Relaxed structures: CdGa2Se4

In CdGa2Se4, every Ga atom was replaced by Sc or In. Each began in the structure of CdGa2Se4, and the atoms and the lattice relaxed within its symmetry.

CdGa2Se4 (I-4), relaxed in LDA (Quantum ESPRESSO):
{"group": "I-4", "cell": {"a": 5.63, "c": 10.686}, "sites": [["Cd", "2a", 0, 0, 0], ["Ga", "2b", 0, 0, 0.5], ["Ga", "2d", 0, 0.5, 0.75], ["Se", "8g", 0.2198, 0.2484, 0.359]]}

CdSc2Se4 (I-4), relaxed in PBEsol (VASP):
{"group": "I-4", "cell": {"a": 5.848, "c": 11.719}, "sites": [["Cd", "2a", 0, 0, 0], ["Sc", "2b", 0, 0, 0.5], ["Sc", "2d", 0, 0.5, 0.75], ["Se", "8g", 0.2309, 0.2557, 0.3655]]}

CdSc2Se4 (I-4), relaxed in LDA (Quantum ESPRESSO):
{"group": "I-4", "cell": {"a": 5.74, "c": 11.534}, "sites": [["Cd", "2a", 0, 0, 0], ["Sc", "2b", 0, 0, 0.5], ["Sc", "2d", 0, 0.5, 0.75], ["Se", "8g", 0.2266, 0.2606, 0.3636]]}

CdIn2Se4 (I-4), held on the lattice of CdGa2Se4, relaxed in PBEsol (VASP):
{"group": "I-4", "cell": {"a": 5.728, "c": 10.781}, "sites": [["Cd", "2a", 0, 0, 0], ["In", "2b", 0, 0, 0.5], ["In", "2d", 0, 0.5, 0.75], ["Se", "8g", 0.2111, 0.2834, 0.3546]]}

CdIn2Se4 (I-4), held on the lattice of CdGa2Se4, relaxed in LDA (Quantum ESPRESSO):
{"group": "I-4", "cell": {"a": 5.63, "c": 10.685}, "sites": [["Cd", "2a", 0, 0, 0], ["In", "2b", 0, 0, 0.5], ["In", "2d", 0, 0.5, 0.75], ["Se", "8g", 0.2088, 0.2867, 0.354]]}
